Relaxed structures: Cu

Films of Cu with (0001) faces were cut to different thicknesses. Each has the bulk's composition, and bare surfaces. The in-plane lattice was held at the bulk's, and all atoms relaxed.

The (0001) surface of Cu (P63/mmc), 4.2 Å film, relaxed in PBEsol (VASP):
2
Lattice="2.5138 0 0 -1.2569 2.177 0 0 0 15.0752" pbc="T T F"
Cu 1.257 0.726 6.526
Cu 0 1.451 8.55

The (0001) surface of Cu (P63/mmc), 4.2 Å film, relaxed in LDA (SIESTA):
2
Lattice="2.481 0 0 -1.2405 2.1486 0 0 0 15.0752" pbc="T T F"
Cu 1.24 0.716 6.538
Cu 0 1.432 8.537

The (0001) surface of Cu (P63/mmc), 8.3 Å film, relaxed in PBEsol (VASP):
4
Lattice="2.5138 0 0 -1.2569 2.177 0 0 0 19.2255" pbc="T T F"
Cu 1.257 0.726 6.527
Cu 0 1.451 8.579
Cu 1.257 0.726 10.647
Cu 0 1.451 12.699

The (0001) surface of Cu (P63/mmc), 8.3 Å film, relaxed in LDA (SIESTA):
4
Lattice="2.481 0 0 -1.2405 2.1486 0 0 0 19.2255" pbc="T T F"
Cu 1.24 0.716 6.576
Cu 0 1.432 8.596
Cu 1.24 0.716 10.629
Cu 0 1.432 12.649

The (0001) surface of Cu (P63/mmc), 12.5 Å film, relaxed in PBEsol (VASP):
6
Lattice="2.5138 0 0 -1.2569 2.177 0 0 0 23.3759" pbc="T T F"
Cu 1.257 0.726 6.519
Cu 0 1.451 8.575
Cu 1.257 0.726 10.649
Cu 0 1.451 12.727
Cu 1.257 0.726 14.801
Cu 0 1.451 16.857

The (0001) surface of Cu (P63/mmc), 12.5 Å film, relaxed in LDA (SIESTA):
6
Lattice="2.481 0 0 -1.2405 2.1486 0 0 0 23.3759" pbc="T T F"
Cu 1.24 0.716 6.607
Cu 0 1.432 8.628
Cu 1.24 0.716 10.666
Cu 0 1.432 12.71
Cu 1.24 0.716 14.748
Cu 0 1.432 16.769

The (0001) surface of Cu (P63/mmc), 16.6 Å film, relaxed in PBEsol (VASP):
8
Lattice="2.5138 0 0 -1.2569 2.177 0 0 0 27.5263" pbc="T T F"
Cu 1.257 0.726 6.513
Cu 0 1.451 8.568
Cu 1.257 0.726 10.64
Cu 0 1.451 12.725
Cu 1.257 0.726 14.801
Cu 0 1.451 16.887
Cu 1.257 0.726 18.959
Cu 0 1.451 21.013

The (0001) surface of Cu (P63/mmc), 16.6 Å film, relaxed in LDA (SIESTA):
8
Lattice="2.481 0 0 -1.2405 2.1486 0 0 0 27.5263" pbc="T T F"
Cu 1.24 0.716 6.643
Cu 0 1.432 8.663
Cu 1.24 0.716 10.699
Cu 0 1.432 12.744
Cu 1.24 0.716 14.782
Cu 0 1.432 16.828
Cu 1.24 0.716 18.863
Cu 0 1.432 20.883
